Relaxed structures: Ni4AgIn

In Ni4AgIn, one Ni atom in 16 was replaced by Fe, Co or Au. All runs used one cell of 24 atoms, in which the atoms and the lattice relaxed.

Ni4AgIn (F-43m), not the ground state, relaxed in PBEsol (doubtful):
{"group": "F-43m", "cell": {"a": 6.757}, "sites": [["Ag", "4a", 0, 0, 0], ["In", "4d", 0.25, 0.25, 0.75], ["Ni", "16e", 0.1251, 0.1251, 0.3749]]}

Fe substituting for Ni in Ni4AgIn (F-43m), 1 in 16, spin-polarized, relaxed in PBEsol (doubtful):
{"group": "R3m", "cell": {"a": 9.604, "c": 11.642}, "sites": [["Ag", "3a", 0, 0, 0.9989], ["Ag", "9b", 0.0032, 0.5016, 0.0005], ["Fe", "3a", 0, 0, 0.6251], ["In", "3a", 0, 0, 0.2508], ["In", "9b", 0.1695, 0.3389, 0.5826], ["Ni", "9b", 0.0001, 0.5001, 0.6252], ["Ni", "9b", 0.0841, 0.1683, 0.7881], ["Ni", "9b", 0.1682, 0.0841, 0.4615], ["Ni", "18c", 0.0001, 0.2496, 0.1252]]}

Fe substituting for Ni in Ni4AgIn (F-43m), 1 in 16, spin-polarized, relaxed in r2SCAN (doubtful):
{"group": "R3m", "cell": {"a": 9.692, "c": 11.697}, "sites": [["Ag", "3a", 0, 0, 0.9993], ["Ag", "9b", 0.0044, 0.5022, 0.0005], ["Fe", "3a", 0, 0, 0.6254], ["In", "3a", 0, 0, 0.2509], ["In", "9b", 0.1701, 0.3403, 0.5825], ["Ni", "9b", 0.0848, 0.1696, 0.7878], ["Ni", "9b", 0.1668, 0.3337, 0.9585], ["Ni", "9b", 0.1691, 0.0846, 0.462], ["Ni", "18c", 0.0002, 0.2497, 0.1251]]}

Co substituting for Ni in Ni4AgIn (F-43m), 1 in 16, spin-polarized, relaxed in PBEsol (doubtful):
{"group": "R3m", "cell": {"a": 9.567, "c": 11.68}, "sites": [["Ag", "3a", 0, 0, 0.9992], ["Ag", "9b", 0.0016, 0.5008, 0.0003], ["Co", "3a", 0, 0, 0.6248], ["In", "3a", 0, 0, 0.2504], ["In", "9b", 0.1677, 0.3354, 0.5831], ["Ni", "9b", 0.0004, 0.5002, 0.6252], ["Ni", "9b", 0.0835, 0.167, 0.7892], ["Ni", "9b", 0.1673, 0.0836, 0.4603], ["Ni", "18c", 0.0001, 0.2498, 0.1252]]}

Co substituting for Ni in Ni4AgIn (F-43m), 1 in 16, spin-polarized, relaxed in r2SCAN (doubtful):
{"group": "R3m", "cell": {"a": 9.664, "c": 11.716}, "sites": [["Ag", "3a", 0, 0, 0.9999], ["Ag", "9b", 0.0024, 0.5012, 0.0004], ["Co", "3a", 0, 0, 0.6245], ["In", "3a", 0, 0, 0.2507], ["In", "9b", 0.1687, 0.3375, 0.5829], ["Ni", "9b", 0.0839, 0.1679, 0.7898], ["Ni", "9b", 0.1669, 0.3338, 0.9583], ["Ni", "9b", 0.1681, 0.084, 0.4605], ["Ni", "18c", 0.0001, 0.2498, 0.1249]]}

Au substituting for Ni in Ni4AgIn (F-43m), 1 in 16, not the ground state, relaxed in PBEsol (doubtful):
{"group": "R3m", "cell": {"a": 9.607, "c": 11.917}, "sites": [["Ag", "3a", 0, 0, 0.0048], ["Ag", "9b", 0.0062, 0.5031, 0.9996], ["Au", "3a", 0, 0, 0.6254], ["In", "3a", 0, 0, 0.2468], ["In", "9b", 0.1707, 0.3413, 0.583], ["Ni", "9b", 0.0842, 0.1684, 0.7993], ["Ni", "9b", 0.1667, 0.3335, 0.9585], ["Ni", "9b", 0.1683, 0.0842, 0.4509], ["Ni", "18c", 0.0001, 0.2506, 0.1249]]}

Au substituting for Ni in Ni4AgIn (F-43m), 1 in 16, not the ground state, relaxed in r2SCAN (doubtful):
{"group": "R3m", "cell": {"a": 9.651, "c": 11.968}, "sites": [["Ag", "3a", 0, 0, 0.0051], ["Ag", "9b", 0.0068, 0.5034, 0.9996], ["Au", "3a", 0, 0, 0.6255], ["In", "3a", 0, 0, 0.2467], ["In", "9b", 0.1709, 0.3418, 0.583], ["Ni", "9b", 0.0842, 0.1685, 0.7995], ["Ni", "9b", 0.1668, 0.3335, 0.9584], ["Ni", "9b", 0.1684, 0.0842, 0.4507], ["Ni", "18c", 0, 0.2506, 0.1248]]}
